Computed properties of MgAgZn (Imma)

The starting structure is a calculated one from the Alexandria database (agm005584765).

The geometry is from r2SCAN (our DFT code, 500 eV cutoff) under symmetry constraints. Values from the hybrid HSE06 (our DFT code) follow a separate relaxation.

Computing times, on virtual CPUs of a shared AMD EPYC server
Method | k-points | One run
r2SCAN (our DFT code) | 10×10×10 | 82 s on 1 CPU
SCAN (VASP) | 10×10×10 | not given
mBEEF (VASP) | 10×10×10 | not given
HSE06 (our DFT code) | 8×8×8 | 38 s on 8 CPUs
One run is the wall time to compute the 6-atom cell from scratch, at fixed geometry with those k-points, plus any analysis of its bands, orbitals and charges, which differs between methods.

The plasma energy is the unscreened one, from the bands' slopes on the Fermi surface, which was sampled on a fine grid of its own, and not on the k-mesh. It is not the plasmon's energy, which is shifted by transitions between bands. Among metals that have been measured, Drude fits to optical data mostly come within 10% of such values for simple and noble metals. They are up to about 40% lower for transition metals and their compounds, and lower still for strongly correlated ones. The mean over directions is a root mean square. The resistivity is only the part that phonons cause in a perfect, ordered crystal, by the Boltzmann equation with harmonic phonons and no thermal expansion. In tests, half of 74 compounds measured 1.1 to 2 times r2SCAN's value, or 1.2 to 2.1 times PBEsol's, in part from their defects. A quarter measured more, carbides often several times as much, and a few about a third less than was computed. The mean over directions is the inverse of the mean conductivity, and is near a polycrystal's value. HSE06 tends to make a metal's bands too wide and its moments too large, so a GGA is often nearer to measurement.

The crystal is orthorhombic (Imma). Its primitive cell in POSCAR format:
MgAgZn
1.0
-2.5708 2.7308 3.715
2.5708 -2.7308 3.715
2.5708 2.7308 -3.715
Mg Zn Ag
2 2 2
Direct
0.3727 0.6227 0.75
0.6273 0.3773 0.25
0 0.5 0
0 0 0.5
0.5 0 0.5
0 0 0

Method | Formation energy (eV/atom) | Volume per atom (Å³) | Resistivity from phonons at 300 K (mean over directions), in μΩ cm | Drude plasma energy (mean over directions), in eV
r2SCAN | −0.167 | 17.39 | 8.47 | 6.52
HSE06 | −0.171 | 17.91 | n/a | n/a

It has no band gap in r2SCAN. It has none in HSE06 either.

At 0 K, r2SCAN finds no imaginary vibration in a supercell of 48 atoms.